Relaxed structures: Ti2NbAl5

Biaxial strain was applied to Ti2NbAl5 in the (100) plane. Positive strain is tensile. Indices refer to the conventional cell of the ordered crystal (Pmm2). On the tetragonal axes of the simpler crystal in which Al and Ti aren't told apart, (100) is of the type {100}. The atoms and the rest of the lattice relaxed, so that the only stress is the imposed one.

Ti2NbAl5 (Pmm2), relaxed in PBE (GPAW):
{"group": "Pmm2", "cell": {"a": 3.911, "b": 4.039, "c": 8.187}, "sites": [["Al", "1a", 0, 0, 0.5023], ["Al", "1a", 0, 0, 0.9978], ["Al", "1c", 0.5, 0, 0.2385], ["Al", "1c", 0.5, 0, 0.7585], ["Al", "1d", 0.5, 0.5, 0.5032], ["Nb", "1b", 0, 0.5, 0.2675], ["Ti", "1b", 0, 0.5, 0.7341], ["Ti", "1d", 0.5, 0.5, 0.9982]]}

Ti2NbAl5 (Pmm2), -1% biaxial strain in the (100) plane, relaxed in PBE (GPAW):
{"group": "Pmm2", "cell": {"a": 3.946, "b": 3.998, "c": 8.105}, "sites": [["Al", "1a", 0, 0, 0.5026], ["Al", "1a", 0, 0, 0.9976], ["Al", "1c", 0.5, 0, 0.2392], ["Al", "1c", 0.5, 0, 0.7578], ["Al", "1d", 0.5, 0.5, 0.5033], ["Nb", "1b", 0, 0.5, 0.2668], ["Ti", "1b", 0, 0.5, 0.7346], ["Ti", "1d", 0.5, 0.5, 0.9981]]}

Ti2NbAl5 (Pmm2), -2% biaxial strain in the (100) plane, relaxed in PBE (GPAW):
{"group": "Pmm2", "cell": {"a": 3.958, "b": 3.98, "c": 8.024}, "sites": [["Al", "1a", 0, 0, 0.0026], ["Al", "1a", 0, 0, 0.4972], ["Al", "1b", 0, 0.5, 0.2429], ["Al", "1b", 0, 0.5, 0.7599], ["Al", "1d", 0.5, 0.5, 0.4966], ["Nb", "1c", 0.5, 0, 0.7341], ["Ti", "1c", 0.5, 0, 0.2648], ["Ti", "1d", 0.5, 0.5, 0.0019]]}

Ti2NbAl5 (Pmm2), -3% biaxial strain in the (100) plane, relaxed in PBE (GPAW):
{"group": "Pmm2", "cell": {"a": 3.918, "b": 4.016, "c": 7.942}, "sites": [["Al", "1a", 0, 0, 0.0027], ["Al", "1a", 0, 0, 0.497], ["Al", "1b", 0, 0.5, 0.2436], ["Al", "1b", 0, 0.5, 0.7591], ["Al", "1d", 0.5, 0.5, 0.4967], ["Nb", "1c", 0.5, 0, 0.735], ["Ti", "1c", 0.5, 0, 0.2641], ["Ti", "1d", 0.5, 0.5, 0.0018]]}

Ti2NbAl5 (Pmm2), -3% biaxial strain in the (100) plane, other dimensions held, relaxed in PBE (GPAW):
{"group": "Pmm2", "cell": {"a": 3.911, "b": 3.918, "c": 7.942}, "sites": [["Al", "1a", 0, 0, 0.5031], ["Al", "1a", 0, 0, 0.9971], ["Al", "1c", 0.5, 0, 0.2408], ["Al", "1c", 0.5, 0, 0.7563], ["Al", "1d", 0.5, 0.5, 0.5038], ["Nb", "1b", 0, 0.5, 0.2658], ["Ti", "1b", 0, 0.5, 0.7355], ["Ti", "1d", 0.5, 0.5, 0.9977]]}
